Relaxed structures: YScPt2Bi2

In YScPt2Bi2, one Bi atom in 8 (site 2 of 2) was replaced by Se, Sn or Sb. All runs used one cell of 24 atoms, in which the atoms and the lattice relaxed.

YScPt2Bi2 (P-4m2), relaxed in r2SCAN:
{"group": "P-4m2", "cell": {"a": 4.665, "c": 6.602}, "sites": [["Bi", "1a", 0, 0, 0], ["Bi", "1c", 0.5, 0.5, 0.5], ["Pt", "2g", 0, 0.5, 0.2619], ["Sc", "1d", 0, 0, 0.5], ["Y", "1b", 0.5, 0.5, 0]]}

YScPt2Bi2 (P-4m2), relaxed in r2SCAN+rVV10:
{"group": "P-4m2", "cell": {"a": 4.645, "c": 6.574}, "sites": [["Bi", "1a", 0, 0, 0], ["Bi", "1c", 0.5, 0.5, 0.5], ["Pt", "2g", 0, 0.5, 0.2617], ["Sc", "1d", 0, 0, 0.5], ["Y", "1b", 0.5, 0.5, 0]]}

Se substituting for Bi (site 2 of 2) in YScPt2Bi2 (P-4m2), 1 in 8, relaxed in r2SCAN:
{"group": "I-4m2", "cell": {"a": 9.317, "c": 13.108}, "sites": [["Bi", "2d", 0, 0.5, 0.75], ["Bi", "4e", 0, 0, 0.252], ["Bi", "8g", 0.2496, 0.2496, 0.5], ["Pt", "8i", 0, 0.2492, 0.1323], ["Pt", "8i", 0, 0.2513, 0.6302], ["Sc", "8h", 0.2496, 0.2504, 0.25], ["Se", "2c", 0, 0.5, 0.25], ["Y", "2a", 0, 0, 0], ["Y", "2b", 0, 0, 0.5], ["Y", "4f", 0, 0.5, 0.0044]]}

Se substituting for Bi (site 2 of 2) in YScPt2Bi2 (P-4m2), 1 in 8, relaxed in PBEsol:
{"group": "I-4m2", "cell": {"a": 9.244, "c": 13.014}, "sites": [["Bi", "2d", 0, 0.5, 0.75], ["Bi", "4e", 0, 0, 0.2514], ["Bi", "8g", 0.2499, 0.2499, 0.5], ["Pt", "8i", 0, 0.251, 0.6298], ["Pt", "8i", 0, 0.2518, 0.1328], ["Sc", "8h", 0.2495, 0.2505, 0.25], ["Se", "2c", 0, 0.5, 0.25], ["Y", "2a", 0, 0, 0], ["Y", "2b", 0, 0, 0.5], ["Y", "4f", 0, 0.5, 0.0037]]}

Se substituting for Bi (site 2 of 2) in YScPt2Bi2 (P-4m2), 1 in 8, relaxed in r2SCAN+rVV10:
{"group": "I-4m2", "cell": {"a": 9.278, "c": 13.053}, "sites": [["Bi", "2d", 0, 0.5, 0.75], ["Bi", "4e", 0, 0, 0.2519], ["Bi", "8g", 0.2497, 0.2497, 0.5], ["Pt", "8i", 0, 0.2498, 0.1325], ["Pt", "8i", 0, 0.2513, 0.6302], ["Sc", "8h", 0.2496, 0.2504, 0.25], ["Se", "2c", 0, 0.5, 0.25], ["Y", "2a", 0, 0, 0], ["Y", "2b", 0, 0, 0.5], ["Y", "4f", 0, 0.5, 0.0043]]}

Sn substituting for Bi (site 2 of 2) in YScPt2Bi2 (P-4m2), 1 in 8, relaxed in r2SCAN:
{"group": "I-4m2", "cell": {"a": 9.31, "c": 13.195}, "sites": [["Bi", "2c", 0, 0.5, 0.25], ["Bi", "4e", 0, 0, 0.2489], ["Bi", "8g", 0.2493, 0.2493, 0], ["Pt", "8i", 0, 0.249, 0.3694], ["Pt", "8i", 0, 0.2552, 0.8666], ["Sc", "8h", 0.2469, 0.2531, 0.75], ["Sn", "2d", 0, 0.5, 0.75], ["Y", "2a", 0, 0, 0], ["Y", "2b", 0, 0, 0.5], ["Y", "4f", 0, 0.5, 0.5015]]}

Sn substituting for Bi (site 2 of 2) in YScPt2Bi2 (P-4m2), 1 in 8, relaxed in PBEsol:
{"group": "I-4m2", "cell": {"a": 9.244, "c": 13.095}, "sites": [["Bi", "2c", 0, 0.5, 0.25], ["Bi", "4e", 0, 0, 0.249], ["Bi", "8g", 0.2494, 0.2494, 0], ["Pt", "8i", 0, 0.2491, 0.37], ["Pt", "8i", 0, 0.2547, 0.8674], ["Sc", "8h", 0.247, 0.253, 0.75], ["Sn", "2d", 0, 0.5, 0.75], ["Y", "2a", 0, 0, 0], ["Y", "2b", 0, 0, 0.5], ["Y", "4f", 0, 0.5, 0.5015]]}

Sn substituting for Bi (site 2 of 2) in YScPt2Bi2 (P-4m2), 1 in 8, relaxed in r2SCAN+rVV10:
{"group": "I-4m2", "cell": {"a": 9.266, "c": 13.14}, "sites": [["Bi", "2c", 0, 0.5, 0.25], ["Bi", "4e", 0, 0, 0.2489], ["Bi", "8g", 0.2493, 0.2493, 0], ["Pt", "8i", 0, 0.249, 0.3693], ["Pt", "8i", 0, 0.255, 0.8668], ["Sc", "8h", 0.2469, 0.2531, 0.75], ["Sn", "2d", 0, 0.5, 0.75], ["Y", "2a", 0, 0, 0], ["Y", "2b", 0, 0, 0.5], ["Y", "4f", 0, 0.5, 0.5014]]}

Sb substituting for Bi (site 2 of 2) in YScPt2Bi2 (P-4m2), 1 in 8, relaxed in r2SCAN:
{"group": "I-4m2", "cell": {"a": 9.307, "c": 13.169}, "sites": [["Bi", "2c", 0, 0.5, 0.25], ["Bi", "4e", 0, 0, 0.2496], ["Bi", "8g", 0.2497, 0.2497, 0], ["Pt", "8i", 0, 0.2498, 0.3691], ["Pt", "8i", 0, 0.2552, 0.8662], ["Sb", "2d", 0, 0.5, 0.75], ["Sc", "8h", 0.2489, 0.2511, 0.75], ["Y", "2a", 0, 0, 0], ["Y", "2b", 0, 0, 0.5], ["Y", "4f", 0, 0.5, 0.5007]]}

Sb substituting for Bi (site 2 of 2) in YScPt2Bi2 (P-4m2), 1 in 8, relaxed in PBEsol:
{"group": "I-4m2", "cell": {"a": 9.24, "c": 13.073}, "sites": [["Bi", "2c", 0, 0.5, 0.25], ["Bi", "4e", 0, 0, 0.2496], ["Bi", "8g", 0.2497, 0.2497, 0], ["Pt", "8i", 0, 0.2499, 0.3697], ["Pt", "8i", 0, 0.255, 0.8668], ["Sb", "2d", 0, 0.5, 0.75], ["Sc", "8h", 0.249, 0.251, 0.75], ["Y", "2a", 0, 0, 0], ["Y", "2b", 0, 0, 0.5], ["Y", "4f", 0, 0.5, 0.5007]]}

Sb substituting for Bi (site 2 of 2) in YScPt2Bi2 (P-4m2), 1 in 8, relaxed in r2SCAN+rVV10:
{"group": "I-4m2", "cell": {"a": 9.269, "c": 13.114}, "sites": [["Bi", "2c", 0, 0.5, 0.25], ["Bi", "4e", 0, 0, 0.2495], ["Bi", "8g", 0.2497, 0.2497, 0], ["Pt", "8i", 0, 0.2498, 0.3692], ["Pt", "8i", 0, 0.2551, 0.8663], ["Sb", "2d", 0, 0.5, 0.75], ["Sc", "8h", 0.249, 0.251, 0.75], ["Y", "2a", 0, 0, 0], ["Y", "2b", 0, 0, 0.5], ["Y", "4f", 0, 0.5, 0.5007]]}
